Relaxed structures: MgSnO2

In MgSnO2, one Mg atom in 6 (site 2 of 3) was replaced by Al, Ga or In. All runs used one cell of 24 atoms, in which the atoms and the lattice relaxed.

MgSnO2 (Pm), relaxed in r2SCAN+D3(BJ):
{"group": "Pm", "cell": {"a": 6.172, "b": 3.996, "c": 8.325, "beta": 97.62}, "sites": [["Mg", "1a", 0.1677, 0, 0.837], ["Mg", "1a", 0.4584, 0, 0.4624], ["Mg", "1b", 0.2657, 0.5, 0.63], ["O", "1a", 0.0118, 0, 0.0306], ["O", "1a", 0.2543, 0, 0.6208], ["O", "1a", 0.6989, 0, 0.3289], ["O", "1b", 0.1806, 0.5, 0.8558], ["O", "1b", 0.516, 0.5, 0.4973], ["O", "1b", 0.802, 0.5, 0.1478], ["Sn", "1a", 0.6765, 0, 0.0696], ["Sn", "1b", 0.1458, 0.5, 0.1074], ["Sn", "1b", 0.8223, 0.5, 0.4123]]}

Al substituting for Mg (site 2 of 3) in MgSnO2 (Pm), 1 in 6, spin-polarized, relaxed in r2SCAN+D3(BJ):
24
Lattice="-6.3704 3.9111 -0.0902 6.3704 3.9111 0.0902 0.834 -3.9111 -7.9829" pbc="T T T"
O 0.826 0 -7.883
O -0.852 -1.792 -7.015
O -0.852 1.792 -7.015
Al -0.568 0 -6.783
Mg 5.467 0 -6.849
O -0.891 0 -5.036
Mg -0.989 1.981 -4.989
O -1.003 3.911 -5.007
Mg 5.382 1.931 -4.899
O -2.67 1.939 -3.933
O 3.701 1.972 -3.843
Mg -2.298 0 -3.507
Sn -4.705 1.96 -3.467
Mg -2.298 3.911 -3.479
Sn 1.665 1.952 -3.377
O 2.257 0 -2.579
O 2.246 3.911 -2.619
O 1.316 1.986 -1.176
O 1.316 5.836 -1.176
Sn -0.842 1.971 -1.066
Sn -0.842 5.851 -1.066
Sn -4.418 3.911 -0.508
Sn 2.032 3.911 -0.471
O 6.194 3.911 -0.069

Al substituting for Mg (site 2 of 3) in MgSnO2 (Pm), 1 in 6, spin-polarized, relaxed in PBE+D3(BJ):
24
Lattice="-6.534 3.9133 0.0915 6.534 3.9133 -0.0915 1.0816 -3.9133 -7.8766" pbc="T T T"
O 1.168 0 -7.654
O -0.64 -1.781 -6.894
Mg 5.953 0 -6.888
O -0.64 1.781 -6.894
Al -0.28 0 -6.61
Mg 5.504 1.939 -4.999
O -0.805 0 -4.884
Mg -1.03 1.974 -4.907
O -0.942 3.913 -4.874
O 3.831 1.975 -3.95
O -2.703 1.938 -3.859
Mg -2.31 0 -3.379
Sn 1.763 1.958 -3.423
Mg -2.323 3.913 -3.379
Sn -4.771 1.955 -3.331
O 2.413 0 -2.596
O 2.404 3.913 -2.644
O 1.391 2.003 -1.184
O 1.391 5.824 -1.184
Sn -0.784 2 -1.061
Sn -0.784 5.827 -1.061
Sn 2.152 3.913 -0.451
Sn -4.479 3.913 -0.312
O 6.417 3.913 -0.226

Ga substituting for Mg (site 2 of 3) in MgSnO2 (Pm), 1 in 6, spin-polarized, relaxed in r2SCAN+D3(BJ):
24
Lattice="-6.1498 3.985 -0.0476 6.1498 3.985 0.0476 0.8133 -3.985 -8.0703" pbc="T T T"
O -0.79 -1.949 -7.075
O -0.79 1.949 -7.075
Ga -0.876 0 -7.013
Mg 5.376 0 -6.901
O -0.974 0 -5.142
Mg -0.929 2.008 -5.058
Mg 5.221 1.977 -5.01
O -0.914 3.985 -5.023
O -2.57 1.981 -3.924
O 3.58 2.004 -3.876
Mg -2.238 0 -3.553
Mg -2.183 3.985 -3.518
Sn -4.572 2 -3.404
Sn 1.578 1.985 -3.357
O 2.181 0 -2.606
O 2.115 3.985 -2.639
O 1.374 1.988 -1.145
O 1.374 5.982 -1.145
Sn -0.816 1.954 -1.031
Sn -0.816 6.016 -1.031
Sn -4.145 3.985 -0.533
Sn 1.98 3.985 -0.474
O -0.044 0 -0.115
O -0.141 3.985 -0.104

Ga substituting for Mg (site 2 of 3) in MgSnO2 (Pm), 1 in 6, spin-polarized, relaxed in PBE+D3(BJ):
24
Lattice="-6.2123 4.0204 0.0767 6.2123 4.0204 -0.0767 0.9848 -4.0204 -8.0862" pbc="T T T"
O -0.597 -1.978 -7.037
Ga -0.664 0 -6.987
Mg 5.735 0 -6.964
O -0.597 1.978 -7.037
O -0.924 0 -5.098
Mg 5.269 1.995 -5.12
Mg -0.944 2.026 -5.043
O -0.868 4.02 -4.978
O 3.638 2.022 -3.979
O -2.575 1.999 -3.902
Mg -2.242 0 -3.527
Mg -2.196 4.02 -3.501
Sn 1.608 2.009 -3.405
Sn -4.604 2.012 -3.329
O 2.247 0 -2.67
O 2.192 4.02 -2.694
O 1.434 2.008 -1.172
O 1.434 6.032 -1.172
Sn -0.789 1.974 -1.023
Sn -0.789 6.066 -1.023
Sn 2.075 4.02 -0.491
Sn -4.126 4.02 -0.444
O 0.018 0 -0.099
O -0.1 4.02 -0.088

In substituting for Mg (site 2 of 3) in MgSnO2 (Pm), 1 in 6, spin-polarized, relaxed in r2SCAN+D3(BJ):
24
Lattice="-5.9336 4.0259 -0.4637 5.9336 4.0259 0.4637 0.202 -4.0259 -8.5717" pbc="T T T"
O -1.399 -2.037 -7.492
O -1.399 2.037 -7.492
In -2.237 0 -7.225
Mg 4.535 0 -6.924
O -0.914 0 -5.461
Mg -0.858 2.011 -5.522
O -0.927 4.026 -5.501
Mg 5.075 2.015 -5.058
O -2.466 2.011 -4.257
Mg -2.167 0 -3.955
Mg -2.217 4.026 -4.045
Sn -4.515 1.969 -3.886
O 3.467 2.015 -3.793
Sn 1.419 2.057 -3.422
O 1.91 0 -2.761
O 1.992 4.026 -2.629
O 1.11 2.01 -1.238
O 1.11 6.042 -1.238
Sn -4.241 4.026 -1.119
Sn -1.07 2.072 -0.973
Sn -1.07 5.98 -0.973
Sn 1.702 4.026 -0.498
O -0.398 4.026 -0.355
O 5.575 4.026 0.1

In substituting for Mg (site 2 of 3) in MgSnO2 (Pm), 1 in 6, spin-polarized, relaxed in PBE+D3(BJ):
24
Lattice="-5.8952 4.086 -0.4612 5.8952 4.086 0.4612 0.2088 -4.086 -8.6313" pbc="T T T"
O -1.422 -2.094 -7.525
O -1.422 2.094 -7.525
In -2.216 0 -7.268
Mg 4.523 0 -6.971
Mg -0.827 2.041 -5.569
O -0.85 0 -5.494
O -0.862 4.086 -5.533
Mg 5.068 2.045 -5.108
O -2.383 2.041 -4.242
Mg -2.154 4.086 -4.053
Mg -2.105 0 -3.967
Sn -4.471 1.994 -3.921
O 3.512 2.045 -3.781
Sn 1.424 2.092 -3.46
O 1.909 0 -2.801
O 1.994 4.086 -2.666
O 1.08 2.047 -1.262
O 1.08 6.125 -1.262
Sn -4.238 4.086 -1.138
Sn -1.13 2.115 -0.989
Sn -1.13 6.057 -0.989
Sn 1.684 4.086 -0.5
O -0.446 4.086 -0.322
O 5.472 4.086 0.035
